Monoclinic C7H4I2O from first principles

C7H4I2O was derived from C7H4Cl2O (P21) by replacing Cl by I.

HSE06+D3: hybrid DFT (VASP), gave the structure
r2SCAN+D3(BJ): meta-GGA DFT (our DFT code), relaxed for itself

Computing times, on virtual CPUs of a shared AMD EPYC server
Method | k-points | One run
HSE06+D3 (VASP) | 3×1×2 | not given
r2SCAN+D3(BJ) (our DFT code) | 6×2×3 | 2.3 min on 1 CPU
r2SCAN+rVV10 (VASP) | 6×2×3 | not given
HISS (our DFT code) | 3×1×2 | 84 s on 1 CPU
One run is the wall time to compute the 28-atom cell from scratch, at fixed geometry with those k-points, plus any analysis of its bands, orbitals and charges, which differs between methods. Semilocal runs correct the energies, forces and stresses of HSE06+D3 (VASP) for a coarse k-mesh, and a single run's time leaves them out.

Spin-orbit coupling is left out of the properties listed below, though the crystal holds I. The formation energy's elemental references include diamond-cubic C and the I2 molecule. HSE06+D3 (VASP): In tests on layered crystals, this functional mostly had a layer's own lattice within 1%, but put the layers 2 to 3% too far apart. The HSE06+D3 k-mesh is coarse, which can put its gap about 0.1 eV off.

The crystal is monoclinic, P21 (No. 4), with a = 4.233 Å, b = 15.340 Å, c = 6.691 Å, β = 90.7°. Its sites are H 2a (0.021, 0.6391, 0.064), 2a (0.473, 0.0332, 0.312), 2a (0.322, 0.4283, 0.439), 2a (0.061, 0.3958, 0.137); C 2a (0.158, 0.5280, 0.237), 2a (0.133, 0.6172, 0.201), 2a (0.247, 0.6765, 0.341), 2a (0.613, 0.1454, 0.482), 2a (0.585, 0.0563, 0.448), 2a (0.301, 0.4978, 0.412), 2a (0.034, 0.4649, 0.092); O 2a (0.093, 0.9831, 0.067); I 2a (0.201, 0.8086, 0.273), 2a (0.453, 0.2281, 0.258).

At 0 K, rVV10 in our DFT code finds almost no stiffness against one strain.

Band gap (eV): HSE06+D3 gives 3.05, r2SCAN+D3(BJ) gives 2.14
Formation energy (eV/atom): r2SCAN+D3(BJ) gives −0.093
Volume per atom (Å³): HSE06+D3 gives 15.51, r2SCAN+D3(BJ) gives 14.89
Harmonic-mean electron mass (m_e): r2SCAN+D3(BJ) gives 3.815

In HSE06+D3 the gap is indirect; the valence edge is mainly I p; the conduction edge is mainly C p and O p. The machine-learned potential SevenNet-l3i5+D3(BJ) has no result, as it relaxes the crystal to another structure.